Relaxed structures: Ge2Bi2Te5

Biaxial strain was applied to Ge2Bi2Te5 in the (001) plane. Positive strain is tensile. Indices refer to the conventional cell of the ordered crystal (Cm). The atoms and the rest of the lattice relaxed, so that the only stress is the imposed one.

Ge2Bi2Te5 (Cm), -0.8% biaxial strain in the (001) plane, relaxed in PBEsol:
{"group": "Cm", "cell": {"a": 13.443, "b": 6.049, "c": 9.524, "beta": 133.99}, "sites": [["Bi", "2a", 0.181, 0.5, 0.791], ["Bi", "2a", 0.3164, 0, 0.211], ["Ge", "2a", 0.0831, 0, 0.363], ["Ge", "2a", 0.488, 0, 0.9819], ["Te", "2a", 0.0032, 0, 0.0087], ["Te", "2a", 0.1145, 0.5, 0.4052], ["Te", "2a", 0.2126, 0, 0.8055], ["Te", "2a", 0.3098, 0.5, 0.2228], ["Te", "2a", 0.3915, 0, 0.6108]]}

Ge2Bi2Te5 (Cm), -1.6% biaxial strain in the (001) plane, relaxed in PBEsol:
{"group": "Cm", "cell": {"a": 13.334, "b": 6.0, "c": 9.482, "beta": 133.47}, "sites": [["Bi", "2a", 0.1805, 0.5, 0.7897], ["Bi", "2a", 0.3172, 0, 0.2119], ["Ge", "2a", 0.0824, 0, 0.363], ["Ge", "2a", 0.4881, 0, 0.9815], ["Te", "2a", 0.004, 0, 0.0096], ["Te", "2a", 0.1162, 0.5, 0.4056], ["Te", "2a", 0.2124, 0, 0.8059], ["Te", "2a", 0.3085, 0.5, 0.2223], ["Te", "2a", 0.3908, 0, 0.6104]]}

Ge2Bi2Te5 (Cm), -2.4% biaxial strain in the (001) plane, relaxed in PBEsol:
{"group": "Cm", "cell": {"a": 13.216, "b": 5.951, "c": 9.437, "beta": 132.87}, "sites": [["Bi", "2a", 0.1802, 0.5, 0.7882], ["Bi", "2a", 0.3181, 0, 0.2132], ["Ge", "2a", 0.0819, 0, 0.3633], ["Ge", "2a", 0.488, 0, 0.9811], ["Te", "2a", 0.0048, 0, 0.0106], ["Te", "2a", 0.118, 0.5, 0.4057], ["Te", "2a", 0.2121, 0, 0.8066], ["Te", "2a", 0.3067, 0.5, 0.2211], ["Te", "2a", 0.3901, 0, 0.6101]]}

Ge2Bi2Te5 (Cm), -2.4% biaxial strain in the (001) plane, other dimensions held, relaxed in PBEsol:
{"group": "Cm", "cell": {"a": 13.226, "b": 5.951, "c": 9.453, "beta": 133.78}, "sites": [["Bi", "2a", 0.1807, 0.5, 0.7876], ["Bi", "2a", 0.3165, 0, 0.2064], ["Ge", "2a", 0.0131, 0.5, 0.0194], ["Ge", "2a", 0.4157, 0.5, 0.6351], ["Te", "2a", 0.1112, 0.5, 0.392], ["Te", "2a", 0.1931, 0, 0.7759], ["Te", "2a", 0.2937, 0.5, 0.2002], ["Te", "2a", 0.3794, 0, 0.5916], ["Te", "2a", 0.4967, 0.5, 0.9918]]}
